PbGe4Se5 (I4/mmm)

This crystal was modelled from PbSn4Se5 (I4/mmm; itself made from PbSn4Te5 by substitution) by replacing Sn by Ge.

Method
We optimised the atoms and lattice with plane-wave PBEsol in VASP, keeping the symmetry. For comparison we relaxed it with the machine-learned potential PET-OMat-S.

Computing times, on virtual CPUs of a shared server
Method | k-points | One run
PBEsol (VASP) | 7×7×7 | 3.5 min on 2 CPUs
PET-OMat-S | n/a | under 1 s on 1 CPU
One run is the wall time to compute the 10-atom cell from scratch, at fixed geometry with those k-points, plus any analysis of its bands, orbitals and charges, which differs between methods.

A machine-learned potential finds that this structure, once disturbed, distorts and gains at least 32 meV per atom.

Structure
The crystal is tetragonal (I4/mmm). Its primitive cell in JSON:
{"lattice_angstrom": [[0.0, -4.0338, 0.0], [-4.0338, 0.0, 0.0], [2.0169, -2.0169, -14.2291]], "species": ["Se", "Se", "Se", "Se", "Se", "Ge", "Ge", "Ge", "Ge", "Pb"], "fractional": [[0.1059, 0.8941, 0.7881], [0.5, 0.5, 0.0], [0.8941, 0.1059, 0.2119], [0.3007, 0.6993, 0.3986], [0.6993, 0.3007, 0.6014], [0.3956, 0.6044, 0.2088], [0.8003, 0.1997, 0.3994], [0.1997, 0.8003, 0.6006], [0.6044, 0.3956, 0.7912], [0.0, 0.0, 0.0]]}

Ge has 6 Se at 2.67 to 2.97 Å; Pb has 6 Se at 2.85 to 3.02 Å.

Stability
At 0 K, PET-OMat-S finds it unstable, with imaginary vibration at the zone centre (down to 109i cm⁻¹).

Properties
Property | PBEsol | PET-OMat-S
Formation energy (eV/atom) | −0.258 | −0.243
Volume per atom (Å³) | 23.15 | 24.80

It has no band gap in PBEsol.